Crystal record: MgPd5Sn (P4/mmm)

This crystal was built from MgPt5Sn (P4/mmm) by replacing Pt by Pd.

Method
Structure relaxed by r2SCAN in the program VASP. Relaxed separately: the hybrid HSE06 (our DFT code), PBEsol (VASP) and the machine-learned potential PET-OMat-S.

Computing times, on virtual CPUs of a shared AMD EPYC server
Method | k-points | One run
r2SCAN (VASP) | 9×9×5 | not given
PBEsol (VASP) | 9×9×5 | not given
LAK (VASP) | 9×9×5 | not given
TASK (VASP) | 9×9×5 | not given
HISS (our DFT code) | 7×7×4 | 78 s on 4 CPUs
HSE06 (our DFT code) | 7×7×4 | 76 s on 4 CPUs
PET-OMat-S | n/a | under 1 s on 1 CPU
One run is the wall time to compute the 7-atom cell from scratch, at fixed geometry with those k-points, plus any analysis of its bands, orbitals and charges, which differs between methods.

Optical values are for the mean permittivity over polarisations, from direct transitions, broadened by 0.1 eV or more, and lack excitons, local fields and phonons. They have a k-mesh of their own (16×16×10), which can leave them a few per cent off. Free electrons have Gaussian fillings of 0.2 eV here, and an assumed damping of 0.1 eV. In tests on known metals, the reflectance of orange or red light was typically 5 points off, but up to 30 in coloured ones such as copper and gold. In tests on known crystals, the index and extinction at 193 nm were typically 0.1 off, and at times 0.6. HSE06 tends to make a metal's bands too wide and its moments too large, so a GGA is often nearer to measurement. The density of states is a broadened average over interpolated bands, and can be 20% or more from the value at the Fermi level itself.

Structure
The crystal is tetragonal (P4/mmm). Its primitive cell in extended XYZ format, in Å:
7
Lattice="3.9899 0 0 0 3.9899 0 0 0 7.4498" pbc="T T T"
Mg 0 0 0
Sn 1.995 1.995 3.725
Pd 1.995 1.995 0
Pd 0 1.995 1.952
Pd 0 1.995 5.498
Pd 1.995 0 1.952
Pd 1.995 0 5.498

Stability
At 0 K, PBEsol in our DFT code finds no imaginary vibration at the zone centre.

Properties
Property | Method and value
Formation energy (eV/atom) | r2SCAN gives −0.468, HSE06 gives −0.637, PBEsol gives −0.454, PET-OMat-S gives −0.482
Volume per atom (Å³) | r2SCAN gives 16.94, HSE06 gives 16.94, PBEsol gives 16.56, PET-OMat-S gives 17.40
Reflectance at 589 nm (%) | r2SCAN gives 59.3, PBEsol gives 62.2
Refractive index at 589 nm | r2SCAN gives 2.86, PBEsol gives 2.80
Extinction coefficient at 193 nm | r2SCAN gives 1.54, PBEsol gives 1.53
Bulk modulus (GPa) | PET-OMat-S gives 119
Density of states at E_F (states/eV per atom) | r2SCAN gives 0.55, HSE06 gives 0.36, PBEsol gives 0.62
Shear modulus (GPa) | PET-OMat-S gives 38
Debye temperature from elasticity (K) | PET-OMat-S gives 264
Highest phonon at Γ (cm⁻¹) | PET-OMat-S gives 242

It has no band gap in r2SCAN, and the states at the Fermi level are mainly Pd d. It has none in HISS or HSE06 either.